Relaxed structures: LaPdZn2Al

In LaPdZn2Al, every La atom was replaced by Y, Ce, Sm or Gd. Each began in the structure of LaPdZn2Al, and the atoms and the lattice relaxed within its symmetry.

LaPdZn2Al (Imm2), relaxed in PBEsol (our DFT code):
{"group": "Imm2", "cell": {"a": 4.085, "b": 4.281, "c": 10.968}, "sites": [["Al", "2b", 0, 0.5, 0.2496], ["La", "2a", 0, 0, 0.999], ["Pd", "2a", 0, 0, 0.6184], ["Zn", "2a", 0, 0, 0.3871], ["Zn", "2b", 0, 0.5, 0.75]]}

LaPdZn2Al (Imm2), relaxed in BEEF-vdW (VASP):
{"group": "Imm2", "cell": {"a": 4.169, "b": 4.374, "c": 11.213}, "sites": [["Al", "2b", 0, 0.5, 0.2496], ["La", "2a", 0, 0, 0.9983], ["Pd", "2a", 0, 0, 0.6191], ["Zn", "2a", 0, 0, 0.3875], ["Zn", "2b", 0, 0.5, 0.7498]]}

LaPdZn2Al (Imm2), relaxed in LDA (Quantum ESPRESSO):
{"group": "Imm2", "cell": {"a": 4.051, "b": 4.219, "c": 10.838}, "sites": [["Al", "2b", 0, 0.5, 0.2498], ["La", "2a", 0, 0, 0.9988], ["Pd", "2a", 0, 0, 0.6181], ["Zn", "2a", 0, 0, 0.3863], ["Zn", "2b", 0, 0.5, 0.7512]]}

LaPdZn2Al (Imm2), relaxed in HSE06 (our DFT code):
{"group": "Imm2", "cell": {"a": 4.185, "b": 4.396, "c": 10.934}, "sites": [["Al", "2b", 0, 0.5, 0.2474], ["La", "2a", 0, 0, 0.9984], ["Pd", "2a", 0, 0, 0.6226], ["Zn", "2a", 0, 0, 0.3882], ["Zn", "2b", 0, 0.5, 0.7476]]}

LaPdZn2Al (Imm2), relaxed in HSEsol (our DFT code):
{"group": "Imm2", "cell": {"a": 4.122, "b": 4.339, "c": 10.884}, "sites": [["Al", "2b", 0, 0.5, 0.2482], ["La", "2a", 0, 0, 0.9989], ["Pd", "2a", 0, 0, 0.6212], ["Zn", "2a", 0, 0, 0.388], ["Zn", "2b", 0, 0.5, 0.7478]]}

YPdZn2Al (Imm2), relaxed in BEEF-vdW (VASP):
{"group": "Imm2", "cell": {"a": 3.991, "b": 4.027, "c": 11.723}, "sites": [["Al", "2b", 0, 0.5, 0.2466], ["Pd", "2a", 0, 0, 0.6095], ["Y", "2a", 0, 0, 0.0019], ["Zn", "2a", 0, 0, 0.3927], ["Zn", "2b", 0, 0.5, 0.7535]]}

YPdZn2Al (Imm2), relaxed in LDA (Quantum ESPRESSO):
{"group": "Imm2", "cell": {"a": 3.863, "b": 3.932, "c": 11.303}, "sites": [["Al", "2b", 0, 0.5, 0.2481], ["Pd", "2a", 0, 0, 0.6098], ["Y", "2a", 0, 0, 0.0009], ["Zn", "2a", 0, 0, 0.3919], ["Zn", "2b", 0, 0.5, 0.7535]]}

YPdZn2Al (Imm2), relaxed in r2SCAN (our DFT code):
{"group": "Imm2", "cell": {"a": 3.936, "b": 4.121, "c": 11.21}, "sites": [["Al", "2b", 0, 0.5, 0.2498], ["Pd", "2a", 0, 0, 0.613], ["Y", "2a", 0, 0, 0.0003], ["Zn", "2a", 0, 0, 0.3907], ["Zn", "2b", 0, 0.5, 0.7504]]}

YPdZn2Al (Imm2), relaxed in HSE06 (our DFT code):
{"group": "Imm2", "cell": {"a": 3.906, "b": 4.059, "c": 11.67}, "sites": [["Al", "2b", 0, 0.5, 0.2604], ["Pd", "2a", 0, 0, 0.3892], ["Y", "2a", 0, 0, 0.9991], ["Zn", "2a", 0, 0, 0.6059], ["Zn", "2b", 0, 0.5, 0.7412]]}

YPdZn2Al (Imm2), relaxed in HSEsol (our DFT code):
{"group": "Imm2", "cell": {"a": 3.865, "b": 4.012, "c": 11.568}, "sites": [["Al", "2b", 0, 0.5, 0.2595], ["Pd", "2a", 0, 0, 0.3895], ["Y", "2a", 0, 0, 0.9996], ["Zn", "2a", 0, 0, 0.6059], ["Zn", "2b", 0, 0.5, 0.7413]]}

GdPdZn2Al (Imm2), spin-polarized, relaxed in BEEF-vdW (VASP):
{"group": "Imm2", "cell": {"a": 4.01, "b": 4.19, "c": 11.469}, "sites": [["Al", "2b", 0, 0.5, 0.2497], ["Gd", "2a", 0, 0, 0.0004], ["Pd", "2a", 0, 0, 0.613], ["Zn", "2a", 0, 0, 0.391], ["Zn", "2b", 0, 0.5, 0.7501]]}

GdPdZn2Al (Imm2), spin-polarized, relaxed in r2SCAN (our DFT code):
{"group": "Imm2", "cell": {"a": 3.972, "b": 4.158, "c": 11.158}, "sites": [["Al", "2b", 0, 0.5, 0.2498], ["Gd", "2a", 0, 0, 0.9995], ["Pd", "2a", 0, 0, 0.6144], ["Zn", "2a", 0, 0, 0.39], ["Zn", "2b", 0, 0.5, 0.7505]]}

GdPdZn2Al (Imm2), spin-polarized, relaxed in HSE06 (our DFT code):
{"group": "Imm2", "cell": {"a": 3.927, "b": 4.262, "c": 11.261}, "sites": [["Al", "2b", 0, 0.5, 0.2523], ["Gd", "2a", 0, 0, 0.9996], ["Pd", "2a", 0, 0, 0.6157], ["Zn", "2a", 0, 0, 0.3919], ["Zn", "2b", 0, 0.5, 0.7446]]}

GdPdZn2Al (Imm2), spin-polarized, relaxed in HSEsol (our DFT code):
{"group": "Imm2", "cell": {"a": 3.834, "b": 4.217, "c": 11.26}, "sites": [["Al", "2b", 0, 0.5, 0.2541], ["Gd", "2a", 0, 0, 0.0001], ["Pd", "2a", 0, 0, 0.6142], ["Zn", "2a", 0, 0, 0.3919], ["Zn", "2b", 0, 0.5, 0.7438]]}
